Crystal record: Pr3Fe6Ge2 (Im-3m)

The starting structure is that of Ce3Ni6Si2 (Im-3m), with Ce replaced by Pr, Ni replaced by Fe, and Si replaced by Ge.

Method
VASP relaxed the atoms and the lattice in PBE, with PBE PAW potentials (Fe_pv, Ge_d, Pr_3), a 520 eV cutoff, Gaussian smearing of 0.1 eV and 4×4×4 k-points along the computed cell's own vectors. The spins are collinear and spin–orbit coupling is left out, so no moment has an orbital part. An atom's moment is the part within a sphere round it, so the atoms' moments needn't add up to the cell's. In a test, such moments on V to Ni lay typically 0.2 to 0.4 μB from measured ordered moments. In a test, a search of spin orders like the one below ended with antiparallel spins for three in four known antiferromagnets, and with parallel ones for seven in eight ferromagnets.

Computing times, on virtual CPUs of a shared Intel Xeon server
Method | k-points | Work | Runs | Total CPU time
PBE (VASP) | 4×4×4 | 1 cell of 22 atoms, relaxed | 4 | 5 h
A total includes any relaxation, mostly from another method's geometry, and further runs for band edges, spin states, other properties or references, whose cells and meshes can differ.

The 4f electrons of Pr are frozen in the core, as in Pr³⁺, so no computed moment includes theirs. By Hund's rules the free ion has 3.2 μB, from spin and orbit together, and a crystal's field can lower that. The PBE formation energy is against the pure elements, each relaxed by the same method, and has no fitted corrections. In a test on known compounds, such values lay typically 0.05 eV per atom from measured enthalpies, and over 0.18 in one case of ten. It doesn't show whether the crystal is stable against other compounds.

Structure
The crystal is cubic (Im-3m). Its 22-atom cell in POSCAR format:
Pr3Fe6Ge2
1.0
-4.5549 4.5549 4.5549
4.5549 -4.5549 4.5549
4.5549 4.5549 -4.5549
Fe Ge Pr
12 4 6
Direct
0.3375 0.6625 0
0 0.6625 0.3375
0.3375 0 0.6625
0.6625 0 0.3375
0.6625 0.325 0.6625
0.6625 0.3375 0
0.325 0.6625 0.6625
0.3375 0.3375 0.675
0 0.3375 0.6625
0.675 0.3375 0.3375
0.3375 0.675 0.3375
0.6625 0.6625 0.325
0 0.5 0
0.5 0 0
0.5 0.5 0.5
0 0 0.5
0.7241 0.7241 0
0.2759 0.2759 0
0 0.2759 0.2759
0 0.7241 0.7241
0.2759 0 0.2759
0.7241 0 0.7241

Spin moments in μB, without the 4f electrons of Pr, in the same order of atoms:
PBE: 2.08 2.08 2.08 2.08 2.08 2.08 2.08 2.08 2.08 2.08 2.08 2.08 −0.05 −0.05 −0.05 −0.05 −0.17 −0.17 −0.17 −0.17 −0.17 −0.17

Results
Net spin moment of the 22-atom cell, without the 4f electrons of Pr: PBE gives 23.02 μB
Formation energy: PBE gives −0.134 eV/atom
Volume: PBE gives 17.18 Å³ per atom

In PBE the state given has parallel spins, and no gap or one of under 0.1 eV. Its spins started with sizes of 3 μB on Fe. The crystal was first relaxed from a start with parallel spins, and two other patterns of signs were then tried at that geometry. The first state is the one given. The nearest other had antiparallel spins that don't cancel, with a net moment of 19.64 μB for this cell, and lay 33 meV per atom of Fe above it. An order that wasn't tried may lie lower. The relaxation kept the symmetry of the atoms and their starting spins. Any distortions of under 0.02 Å were then averaged out.